Relaxed structures: SrCaNF

In SrCaNF, one F atom in 13 was replaced by S, Cl or Br. All runs used one cell of 52 atoms, in which the atoms and the lattice relaxed.

SrCaNF (R3m), relaxed in r2SCAN:
{"group": "R3m", "cell": {"a": 3.644, "c": 17.793}, "sites": [["Ca", "3a", 0, 0, 0.4808], ["F", "3a", 0, 0, 0.2382], ["N", "3a", 0, 0, 0.7465], ["Sr", "3a", 0, 0, 0.0003]]}

S substituting for F in SrCaNF (R3m), 1 in 13, spin-polarized, relaxed in r2SCAN:
{"group": "R3", "cell": {"a": 13.167, "c": 18.139}, "sites": [["Ca", "3a", 0, 0, 0.1005], ["Ca", "9b", 0.0247, 0.5895, 0.7647], ["Ca", "9b", 0.0541, 0.1813, 0.4299], ["Ca", "9b", 0.0999, 0.3534, 0.7635], ["Ca", "9b", 0.1792, 0.1294, 0.7556], ["F", "9b", 0.0167, 0.584, 0.521], ["F", "9b", 0.0519, 0.1768, 0.1892], ["F", "9b", 0.0941, 0.3527, 0.52], ["F", "9b", 0.1826, 0.1346, 0.5201], ["N", "3a", 0, 0, 0.3642], ["N", "9b", 0.0272, 0.5933, 0.027], ["N", "9b", 0.0521, 0.1821, 0.6872], ["N", "9b", 0.102, 0.3626, 0.0315], ["N", "9b", 0.1806, 0.1291, 0.0336], ["S", "3a", 0, 0, 0.8515], ["Sr", "3a", 0, 0, 0.6102], ["Sr", "9b", 0.0197, 0.5864, 0.2801], ["Sr", "9b", 0.0514, 0.183, 0.9551], ["Sr", "9b", 0.103, 0.3569, 0.2807], ["Sr", "9b", 0.1791, 0.1262, 0.284]]}

S substituting for F in SrCaNF (R3m), 1 in 13, spin-polarized, relaxed in PBEsol:
{"group": "R3", "cell": {"a": 13.055, "c": 18.076}, "sites": [["Ca", "3a", 0, 0, 0.6697], ["Ca", "9b", 0.0205, 0.4338, 0.339], ["Ca", "9b", 0.0502, 0.8706, 0.0129], ["Ca", "9b", 0.1017, 0.7432, 0.3379], ["Ca", "9b", 0.1811, 0.0538, 0.3391], ["F", "9b", 0.0182, 0.4272, 0.5828], ["F", "9b", 0.0483, 0.8666, 0.2493], ["F", "9b", 0.0982, 0.7488, 0.582], ["F", "9b", 0.1774, 0.0519, 0.5804], ["N", "3a", 0, 0, 0.4055], ["N", "9b", 0.0293, 0.4355, 0.0715], ["N", "9b", 0.0516, 0.8708, 0.7363], ["N", "9b", 0.101, 0.7403, 0.0756], ["N", "9b", 0.182, 0.052, 0.0814], ["S", "3a", 0, 0, 0.9178], ["Sr", "3a", 0, 0, 0.1581], ["Sr", "9b", 0.0237, 0.4362, 0.8217], ["Sr", "9b", 0.0526, 0.8736, 0.4853], ["Sr", "9b", 0.1001, 0.7468, 0.8219], ["Sr", "9b", 0.1826, 0.0514, 0.8142]]}

Cl substituting for F in SrCaNF (R3m), 1 in 13, relaxed in r2SCAN:
{"group": "R3", "cell": {"a": 13.184, "c": 18.047}, "sites": [["Ca", "3a", 0, 0, 0.6709], ["Ca", "9b", 0.0204, 0.4341, 0.3391], ["Ca", "9b", 0.0522, 0.8676, 0.0134], ["Ca", "9b", 0.1013, 0.744, 0.3386], ["Ca", "9b", 0.1793, 0.0524, 0.3403], ["Cl", "3a", 0, 0, 0.9184], ["F", "9b", 0.0273, 0.4351, 0.5823], ["F", "9b", 0.0491, 0.8679, 0.2494], ["F", "9b", 0.1041, 0.745, 0.5823], ["F", "9b", 0.1787, 0.0521, 0.5802], ["N", "3a", 0, 0, 0.4069], ["N", "9b", 0.0285, 0.4359, 0.0713], ["N", "9b", 0.0513, 0.8709, 0.7375], ["N", "9b", 0.1021, 0.7415, 0.0761], ["N", "9b", 0.1807, 0.0515, 0.0785], ["Sr", "3a", 0, 0, 0.1561], ["Sr", "9b", 0.0239, 0.4353, 0.8215], ["Sr", "9b", 0.0523, 0.8733, 0.4862], ["Sr", "9b", 0.1009, 0.7465, 0.8214], ["Sr", "9b", 0.1849, 0.0523, 0.8127]]}

Cl substituting for F in SrCaNF (R3m), 1 in 13, relaxed in PBEsol:
{"group": "R3", "cell": {"a": 13.07, "c": 18.0}, "sites": [["Ca", "3a", 0, 0, 0.3289], ["Ca", "9b", 0.0241, 0.5893, 0.9948], ["Ca", "9b", 0.0524, 0.1793, 0.6598], ["Ca", "9b", 0.1008, 0.354, 0.9943], ["Ca", "9b", 0.1848, 0.1326, 0.9871], ["Cl", "3a", 0, 0, 0.0815], ["F", "9b", 0.0252, 0.5885, 0.7507], ["F", "9b", 0.0522, 0.1788, 0.4194], ["F", "9b", 0.1015, 0.3597, 0.7509], ["F", "9b", 0.1809, 0.1316, 0.7505], ["N", "3a", 0, 0, 0.5929], ["N", "9b", 0.0273, 0.5919, 0.2571], ["N", "9b", 0.0515, 0.1806, 0.9219], ["N", "9b", 0.1026, 0.3618, 0.2617], ["N", "9b", 0.1802, 0.129, 0.262], ["Sr", "3a", 0, 0, 0.8446], ["Sr", "9b", 0.0214, 0.587, 0.5122], ["Sr", "9b", 0.0523, 0.1848, 0.1871], ["Sr", "9b", 0.1021, 0.3573, 0.5122], ["Sr", "9b", 0.179, 0.1267, 0.514]]}

Br substituting for F in SrCaNF (R3m), 1 in 13, relaxed in r2SCAN:
{"group": "R3", "cell": {"a": 13.204, "c": 18.159}, "sites": [["Br", "3a", 0, 0, 0.9185], ["Ca", "3a", 0, 0, 0.6698], ["Ca", "9b", 0.0183, 0.4334, 0.3389], ["Ca", "9b", 0.0523, 0.8662, 0.0166], ["Ca", "9b", 0.1006, 0.7438, 0.3382], ["Ca", "9b", 0.1794, 0.053, 0.3406], ["F", "9b", 0.0266, 0.4335, 0.582], ["F", "9b", 0.0479, 0.866, 0.2495], ["F", "9b", 0.1034, 0.7458, 0.5823], ["F", "9b", 0.1779, 0.0526, 0.5793], ["N", "3a", 0, 0, 0.4066], ["N", "9b", 0.0295, 0.4358, 0.0703], ["N", "9b", 0.0513, 0.8707, 0.7363], ["N", "9b", 0.1018, 0.7405, 0.077], ["N", "9b", 0.181, 0.0515, 0.0802], ["Sr", "3a", 0, 0, 0.1575], ["Sr", "9b", 0.0231, 0.4348, 0.8221], ["Sr", "9b", 0.0527, 0.8739, 0.4858], ["Sr", "9b", 0.1002, 0.7478, 0.8221], ["Sr", "9b", 0.1865, 0.0526, 0.8096]]}

Br substituting for F in SrCaNF (R3m), 1 in 13, relaxed in PBEsol:
{"group": "R3", "cell": {"a": 13.09, "c": 18.107}, "sites": [["Br", "3a", 0, 0, 0.2263], ["Ca", "3a", 0, 0, 0.9777], ["Ca", "9b", 0.0185, 0.4333, 0.6465], ["Ca", "9b", 0.0523, 0.8659, 0.3237], ["Ca", "9b", 0.1008, 0.7439, 0.6458], ["Ca", "9b", 0.1793, 0.053, 0.6482], ["F", "9b", 0.0256, 0.4332, 0.8899], ["F", "9b", 0.048, 0.8666, 0.5573], ["F", "9b", 0.1024, 0.7453, 0.8904], ["F", "9b", 0.1782, 0.0526, 0.8874], ["N", "3a", 0, 0, 0.7146], ["N", "9b", 0.0296, 0.4358, 0.3783], ["N", "9b", 0.0513, 0.8708, 0.0445], ["N", "9b", 0.1017, 0.7404, 0.3848], ["N", "9b", 0.181, 0.0515, 0.3874], ["Sr", "3a", 0, 0, 0.4643], ["Sr", "9b", 0.0232, 0.435, 0.1295], ["Sr", "9b", 0.0528, 0.874, 0.7934], ["Sr", "9b", 0.1004, 0.7476, 0.1295], ["Sr", "9b", 0.1864, 0.0525, 0.1175]]}
